Relaxed structures: ScCu2Al

One point defect at a time was put into ScCu2Al: Cu-on-Al antisite; Al-on-Cu antisite. The perfect cell has 32 atoms. Its lattice was held, and the atoms relaxed.

A neutral Cu-on-Al antisite in ScCu2Al (Fm-3m), 32-atom cell, relaxed in r2SCAN (VASP):
{"group": "Fm-3m", "cell": {"a": 12.33}, "sites": [["Al", "4a", 0, 0, 0], ["Al", "24d", 0, 0.25, 0.25], ["Cu", "4b", 0, 0, 0.5], ["Cu", "32f", 0.1243, 0.1243, 0.1243], ["Cu", "32f", 0.1255, 0.1255, 0.3745], ["Sc", "8c", 0.25, 0.25, 0.25], ["Sc", "24e", 0, 0, 0.2526]]}

A neutral Cu-on-Al antisite in ScCu2Al (Fm-3m), 32-atom cell, relaxed in PBEsol (GPAW):
{"group": "Fm-3m", "cell": {"a": 12.274}, "sites": [["Al", "4a", 0, 0, 0], ["Al", "24d", 0, 0.25, 0.25], ["Cu", "4b", 0, 0, 0.5], ["Cu", "32f", 0.1243, 0.1243, 0.1243], ["Cu", "32f", 0.1252, 0.1252, 0.3748], ["Sc", "8c", 0.25, 0.25, 0.25], ["Sc", "24e", 0, 0, 0.2525]]}

A neutral Al-on-Cu antisite in ScCu2Al (Fm-3m), 32-atom cell, relaxed in r2SCAN (VASP):
{"group": "F-43m", "cell": {"a": 12.33}, "sites": [["Al", "4a", 0, 0, 0], ["Al", "16e", 0.1244, 0.1244, 0.3756], ["Al", "16e", 0.1277, 0.1277, 0.8723], ["Cu", "4b", 0, 0, 0.5], ["Cu", "4c", 0.25, 0.25, 0.25], ["Cu", "4d", 0.25, 0.25, 0.75], ["Cu", "24f", 0, 0, 0.2459], ["Cu", "24g", 0.0016, 0.25, 0.75], ["Sc", "16e", 0.1238, 0.1238, 0.6238], ["Sc", "16e", 0.1284, 0.1284, 0.1284]]}

A neutral Al-on-Cu antisite in ScCu2Al (Fm-3m), 32-atom cell, relaxed in PBEsol (GPAW):
{"group": "F-43m", "cell": {"a": 12.274}, "sites": [["Al", "4a", 0, 0, 0], ["Al", "16e", 0.1244, 0.1244, 0.3756], ["Al", "16e", 0.128, 0.128, 0.872], ["Cu", "4b", 0, 0, 0.5], ["Cu", "4c", 0.25, 0.25, 0.25], ["Cu", "4d", 0.25, 0.25, 0.75], ["Cu", "24f", 0, 0, 0.2463], ["Cu", "24g", 0.0011, 0.25, 0.75], ["Sc", "16e", 0.1239, 0.1239, 0.6239], ["Sc", "16e", 0.1282, 0.1282, 0.1282]]}
